Relaxed structures: Na17CdSb6

A second Cd atom was put on Na sites at different distances from the first, in Cd-doped Na3Sb. All runs used one cell of 24 atoms, in which the atoms and the lattice relaxed.

Na17CdSb6 (P-62m), spin-polarized, relaxed in PBEsol (VASP):
{"group": "P-62m", "cell": {"a": 9.17, "c": 9.52}, "sites": [["Cd", "1b", 0, 0, 0.5], ["Na", "1a", 0, 0, 0], ["Na", "2c", "1/3", "2/3", 0], ["Na", "2d", "1/3", "2/3", 0.5], ["Na", "6i", 0, 0.3184, 0.3295], ["Na", "6i", 0, 0.6626, 0.1657], ["Sb", "3f", 0, 0.3338, 0], ["Sb", "3g", 0, 0.6794, 0.5]]}

Na8CdSb3 (Cm), close pair, relaxed in PBEsol (VASP):
{"group": "Cm", "cell": {"a": 9.36, "b": 15.504, "c": 9.492, "beta": 91.77}, "sites": [["Cd", "2a", 0.1572, 0.5, 0.5664], ["Cd", "2a", 0.4825, 0.5, 0.7626], ["Na", "2a", 0.0125, 0, 0.2436], ["Na", "2a", 0.175, 0.5, 0.9021], ["Na", "2a", 0.3385, 0, 0.091], ["Na", "2a", 0.3411, 0, 0.432], ["Na", "4b", 0.0014, 0.3457, 0.7255], ["Na", "4b", 0.0076, 0.3339, 0.2555], ["Na", "4b", 0.1533, 0.162, 0.5843], ["Na", "4b", 0.1594, 0.1668, 0.9244], ["Na", "4b", 0.3294, 0.3366, 0.4192], ["Na", "4b", 0.338, 0.3335, 0.0854], ["Sb", "2a", 0.1828, 0.5, 0.2355], ["Sb", "2a", 0.2857, 0, 0.7625], ["Sb", "4b", 0.1801, 0.168, 0.257], ["Sb", "4b", 0.3433, 0.3339, 0.7508]]}

Na8CdSb3 (Cm), middle pair, relaxed in PBEsol (VASP):
{"group": "Cm", "cell": {"a": 9.224, "b": 15.601, "c": 9.551, "beta": 92.43}, "sites": [["Cd", "2a", 0.0155, 0, 0.1871], ["Cd", "2a", 0.1234, 0.5, 0.5556], ["Na", "2a", 0.1806, 0.5, 0.891], ["Na", "2a", 0.2874, 0, 0.4431], ["Na", "2a", 0.3559, 0, 0.0907], ["Na", "2a", 0.4808, 0.5, 0.7356], ["Na", "4b", 0.0107, 0.3383, 0.2962], ["Na", "4b", 0.1529, 0.1568, 0.9183], ["Na", "4b", 0.1698, 0.1768, 0.5899], ["Na", "4b", 0.332, 0.325, 0.0778], ["Na", "4b", 0.358, 0.3609, 0.425], ["Na", "4b", 0.4981, 0.1588, 0.7463], ["Sb", "2a", 0.2098, 0.5, 0.2232], ["Sb", "2a", 0.3088, 0, 0.7697], ["Sb", "4b", 0.1675, 0.1598, 0.2537], ["Sb", "4b", 0.3299, 0.3285, 0.7448]]}

Na8CdSb3 (P-6), far pair, relaxed in PBEsol (VASP):
{"group": "P-6", "cell": {"a": 9.15, "c": 9.498}, "sites": [["Cd", "1b", 0, 0, 0.5], ["Cd", "1f", "2/3", "1/3", 0.5], ["Na", "1a", 0, 0, 0], ["Na", "1c", "1/3", "2/3", 0], ["Na", "1d", "1/3", "2/3", 0.5], ["Na", "1e", "2/3", "1/3", 0], ["Na", "6l", 0.0028, 0.6669, 0.1654], ["Na", "6l", 0.3339, 0.0118, 0.3311], ["Sb", "3j", 0.0008, 0.3342, 0], ["Sb", "3k", 0.3295, 0.3252, 0.5]]}
